Relaxed structures: YSc2In2N5

The Y and In atoms of YSc2In2N5 were arranged in different patterns on the sites that they share. All patterns used one cell of 20 atoms with 6 of these sites, and the atoms and the lattice relaxed.

YSc2In2N5 (R-3m), R-3m order with 0% unlike pairs, relaxed in PBEsol (VASP):
{"group": "R-3m", "cell": {"a": 3.28, "c": 39.778}, "sites": [["In", "6c", 0, 0, 0.2006], ["N", "3b", 0, 0, 0.5], ["N", "6c", 0, 0, 0.0987], ["N", "6c", 0, 0, 0.2974], ["Sc", "6c", 0, 0, 0.4015], ["Y", "3a", 0, 0, 0]]}

YSc2In2N5 (R3m), R3m order with 25% unlike pairs, relaxed in PBEsol (VASP):
{"group": "R3m", "cell": {"a": 3.295, "c": 39.416}, "sites": [["In", "3a", 0, 0, 0.2019], ["In", "3a", 0, 0, 0.9993], ["N", "3a", 0, 0, 0.0971], ["N", "3a", 0, 0, 0.2985], ["N", "3a", 0, 0, 0.5014], ["N", "3a", 0, 0, 0.7006], ["N", "3a", 0, 0, 0.9033], ["Sc", "3a", 0, 0, 0.3976], ["Sc", "3a", 0, 0, 0.6006], ["Y", "3a", 0, 0, 0.7998]]}

YSc2In2N5 (R-3m), R-3m order with 25% unlike pairs, relaxed in PBEsol (VASP):
{"group": "R-3m", "cell": {"a": 3.294, "c": 78.834}, "sites": [["In", "3a", 0, 0, 0], ["In", "3b", 0, 0, 0.5], ["In", "6c", 0, 0, 0.3987], ["N", "6c", 0, 0, 0.0481], ["N", "6c", 0, 0, 0.1495], ["N", "6c", 0, 0, 0.2509], ["N", "6c", 0, 0, 0.3505], ["N", "6c", 0, 0, 0.4512], ["Sc", "6c", 0, 0, 0.1992], ["Sc", "6c", 0, 0, 0.3007], ["Y", "6c", 0, 0, 0.0997]]}

YSc2In2N5 (R3m), R3m order with 12% unlike pairs, relaxed in PBEsol (VASP):
{"group": "R3m", "cell": {"a": 3.287, "c": 79.195}, "sites": [["In", "3a", 0, 0, 0.3997], ["In", "3a", 0, 0, 0.5007], ["In", "3a", 0, 0, 0.5998], ["In", "3a", 0, 0, 0.8991], ["N", "3a", 0, 0, 0.0492], ["N", "3a", 0, 0, 0.1501], ["N", "3a", 0, 0, 0.2493], ["N", "3a", 0, 0, 0.351], ["N", "3a", 0, 0, 0.452], ["N", "3a", 0, 0, 0.5486], ["N", "3a", 0, 0, 0.6483], ["N", "3a", 0, 0, 0.7499], ["N", "3a", 0, 0, 0.851], ["N", "3a", 0, 0, 0.9501], ["Sc", "3a", 0, 0, 0.1999], ["Sc", "3a", 0, 0, 0.2988], ["Sc", "3a", 0, 0, 0.7006], ["Sc", "3a", 0, 0, 0.8016], ["Y", "3a", 0, 0, 0.1006], ["Y", "3a", 0, 0, 0.9997]]}
